Relaxed structures: LaYTe6

One point defect at a time was put into a sheet of LaYTe6: Te vacancy (next to 4 Te and 2 Y); Te vacancy (next to 2 La and 4 Te). The perfect cell has 32 atoms. Its lattice was held, and the atoms relaxed.

A neutral Te vacancy (next to 4 Te and 2 Y) in a sheet of LaYTe6, 32-atom cell, relaxed in PBEsol (VASP):
31
Lattice="8.6401 0 0 0 8.6401 0 0 0 22.2619" pbc="T T F"
Te 2.157 0 6.531
Te 6.483 0 6.531
Te 0 2.16 6.541
Te 4.32 2.16 6.522
Te 2.157 4.32 6.531
Te 6.483 4.32 6.531
Te 0 6.48 6.544
Te 4.32 6.48 6.516
La 0 0.005 9.117
La 0 4.315 9.117
La 4.32 4.33 9.091
La 4.32 8.631 9.091
Te 2.176 2.16 10.086
Te 6.464 2.16 10.086
Te 2.143 6.48 10.11
Te 6.498 6.48 10.11
Te 4.32 4.351 12.373
Te 4.32 8.609 12.373
Te 0 0.06 12.462
Te 0 4.26 12.462
Y 2.265 2.16 13.247
Y 6.375 2.16 13.247
Y 2.152 6.48 13.301
Y 6.488 6.48 13.301
Te 2.141 0.015 15.676
Te 6.499 0.015 15.676
Te 4.32 2.16 15.732
Te 2.141 4.305 15.676
Te 6.499 4.305 15.676
Te 0 6.48 15.731
Te 4.32 6.48 15.799

A neutral Te vacancy (next to 2 La and 4 Te) in a sheet of LaYTe6, 32-atom cell, relaxed in PBEsol (VASP):
31
Lattice="8.6401 0 0 0 8.6401 0 0 0 22.2619" pbc="T T F"
Te 4.32 2.16 6.54
Te 0 6.48 6.532
Te 4.32 6.48 6.464
Te 2.153 0.018 6.571
Te 6.487 0.018 6.571
Te 2.153 4.303 6.571
Te 6.487 4.303 6.571
La 4.32 0.002 9.084
La 4.32 4.318 9.084
La 0 4.368 9.1
La 0 8.592 9.1
Te 2.132 2.16 10.05
Te 6.508 2.16 10.05
Te 2.169 6.48 10.108
Te 6.471 6.48 10.108
Te 4.32 0.014 12.388
Te 0 4.329 12.391
Te 4.32 4.306 12.388
Te 0 8.631 12.391
Y 2.157 2.16 13.269
Y 6.483 2.16 13.269
Y 2.165 6.48 13.284
Y 6.476 6.48 13.284
Te 2.16 0.001 15.735
Te 6.48 0.001 15.735
Te 0 2.16 15.727
Te 4.32 2.16 15.731
Te 2.16 4.319 15.735
Te 6.48 4.319 15.735
Te 0 6.48 15.742
Te 4.32 6.48 15.742
